Relaxed structures: MgSiO3

In MgSiO3, one Si atom in 14 was replaced by Fe or Sn. All runs used one cell of 70 atoms, in which the atoms and the lattice relaxed.

Fe substituting for Si in MgSiO3 (R-3), 1 in 14, spin-polarized, relaxed in r2SCAN:
{"group": "R3", "cell": {"a": 12.57, "c": 13.57}, "sites": [["Fe", "3a", 0, 0, 0.6548], ["Mg", "3a", 0, 0, 0.14], ["Mg", "3a", 0, 0, 0.859], ["Mg", "9b", 0.0474, 0.2398, 0.5256], ["Mg", "9b", 0.0491, 0.2386, 0.8068], ["Mg", "9b", 0.1419, 0.7154, 0.1396], ["Mg", "9b", 0.1449, 0.7148, 0.8598], ["O", "9b", 0.0064, 0.659, 0.2607], ["O", "9b", 0.0184, 0.3433, 0.0736], ["O", "9b", 0.0295, 0.885, 0.5904], ["O", "9b", 0.0355, 0.58, 0.4068], ["O", "9b", 0.0414, 0.5545, 0.073], ["O", "9b", 0.0568, 0.9246, 0.2597], ["O", "9b", 0.0583, 0.8972, 0.9264], ["O", "9b", 0.0676, 0.5808, 0.7406], ["O", "9b", 0.1235, 0.3705, 0.9265], ["O", "9b", 0.1345, 0.0295, 0.407], ["O", "9b", 0.1405, 0.0637, 0.7443], ["O", "9b", 0.1521, 0.3998, 0.5935], ["O", "9b", 0.1524, 0.3712, 0.2599], ["O", "9b", 0.1613, 0.0577, 0.0737], ["Si", "3a", 0, 0, 0.3425], ["Si", "9b", 0.0467, 0.2376, 0.0089], ["Si", "9b", 0.0472, 0.2376, 0.3243], ["Si", "9b", 0.1394, 0.7146, 0.3423], ["Si", "9b", 0.143, 0.713, 0.6577]]}

Fe substituting for Si in MgSiO3 (R-3), 1 in 14, spin-polarized, relaxed in PBEsol (doubtful):
{"group": "R3", "cell": {"a": 12.588, "c": 13.591}, "sites": [["Fe", "3a", 0, 0, 0.6604], ["Mg", "3a", 0, 0, 0.1395], ["Mg", "3a", 0, 0, 0.8592], ["Mg", "9b", 0.0473, 0.2379, 0.5268], ["Mg", "9b", 0.0488, 0.2392, 0.8065], ["Mg", "9b", 0.1425, 0.7151, 0.1392], ["Mg", "9b", 0.144, 0.7144, 0.8601], ["O", "9b", 0.0081, 0.6583, 0.2597], ["O", "9b", 0.019, 0.3436, 0.0737], ["O", "9b", 0.0278, 0.888, 0.592], ["O", "9b", 0.036, 0.58, 0.4071], ["O", "9b", 0.0403, 0.5536, 0.0734], ["O", "9b", 0.0567, 0.9244, 0.2594], ["O", "9b", 0.0582, 0.8967, 0.926], ["O", "9b", 0.0674, 0.5813, 0.7405], ["O", "9b", 0.1237, 0.3706, 0.9262], ["O", "9b", 0.1342, 0.0289, 0.4072], ["O", "9b", 0.1379, 0.0614, 0.7432], ["O", "9b", 0.1518, 0.3998, 0.5929], ["O", "9b", 0.1526, 0.3712, 0.2594], ["O", "9b", 0.1617, 0.0578, 0.0736], ["Si", "3a", 0, 0, 0.3422], ["Si", "9b", 0.0472, 0.2379, 0.0086], ["Si", "9b", 0.0473, 0.2377, 0.3245], ["Si", "9b", 0.1405, 0.7143, 0.3417], ["Si", "9b", 0.1431, 0.7136, 0.6577]]}

Fe substituting for Si in MgSiO3 (R-3), 1 in 14, spin-polarized, relaxed in r2SCAN+rVV10:
{"group": "R3", "cell": {"a": 12.55, "c": 13.529}, "sites": [["Fe", "3a", 0, 0, 0.3453], ["Mg", "3a", 0, 0, 0.1413], ["Mg", "3a", 0, 0, 0.8599], ["Mg", "9b", 0.0481, 0.8116, 0.8071], ["Mg", "9b", 0.0487, 0.8085, 0.5269], ["Mg", "9b", 0.1409, 0.4269, 0.1412], ["Mg", "9b", 0.1438, 0.428, 0.8598], ["O", "9b", 0.0083, 0.3234, 0.5929], ["O", "9b", 0.014, 0.6742, 0.0729], ["O", "9b", 0.0297, 0.1346, 0.5928], ["O", "9b", 0.0372, 0.4569, 0.407], ["O", "9b", 0.038, 0.4858, 0.0736], ["O", "9b", 0.0577, 0.1612, 0.9262], ["O", "9b", 0.0636, 0.1404, 0.2555], ["O", "9b", 0.0663, 0.4854, 0.74], ["O", "9b", 0.1223, 0.7534, 0.9263], ["O", "9b", 0.1323, 0.0755, 0.7405], ["O", "9b", 0.1445, 0.1149, 0.4097], ["O", "9b", 0.1534, 0.7526, 0.5926], ["O", "9b", 0.1536, 0.7788, 0.2601], ["O", "9b", 0.161, 0.1027, 0.0737], ["Si", "3a", 0, 0, 0.6573], ["Si", "9b", 0.0463, 0.8096, 0.0091], ["Si", "9b", 0.0479, 0.8061, 0.3242], ["Si", "9b", 0.1425, 0.4291, 0.6576], ["Si", "9b", 0.143, 0.4291, 0.3425]]}

Sn substituting for Si in MgSiO3 (R-3), 1 in 14, relaxed in r2SCAN:
{"group": "R3", "cell": {"a": 12.628, "c": 13.605}, "sites": [["Mg", "3a", 0, 0, 0.1374], ["Mg", "3a", 0, 0, 0.86], ["Mg", "9b", 0.0489, 0.8135, 0.8063], ["Mg", "9b", 0.0496, 0.8082, 0.5276], ["Mg", "9b", 0.1379, 0.4227, 0.1425], ["Mg", "9b", 0.1452, 0.4285, 0.8602], ["O", "9b", 0.0075, 0.3232, 0.5931], ["O", "9b", 0.0093, 0.6733, 0.0709], ["O", "9b", 0.03, 0.1347, 0.5932], ["O", "9b", 0.0366, 0.4556, 0.4066], ["O", "9b", 0.0373, 0.4858, 0.0734], ["O", "9b", 0.058, 0.1609, 0.9258], ["O", "9b", 0.0674, 0.4867, 0.7389], ["O", "9b", 0.0676, 0.1454, 0.2548], ["O", "9b", 0.1198, 0.7528, 0.9261], ["O", "9b", 0.1318, 0.0744, 0.7405], ["O", "9b", 0.1545, 0.7773, 0.2611], ["O", "9b", 0.1547, 0.1221, 0.4132], ["O", "9b", 0.1557, 0.7536, 0.5921], ["O", "9b", 0.1609, 0.1017, 0.0727], ["Si", "3a", 0, 0, 0.6577], ["Si", "9b", 0.0448, 0.8094, 0.0083], ["Si", "9b", 0.0485, 0.8017, 0.3243], ["Si", "9b", 0.1417, 0.4296, 0.6572], ["Si", "9b", 0.1432, 0.4295, 0.3426], ["Sn", "3a", 0, 0, 0.3501]]}
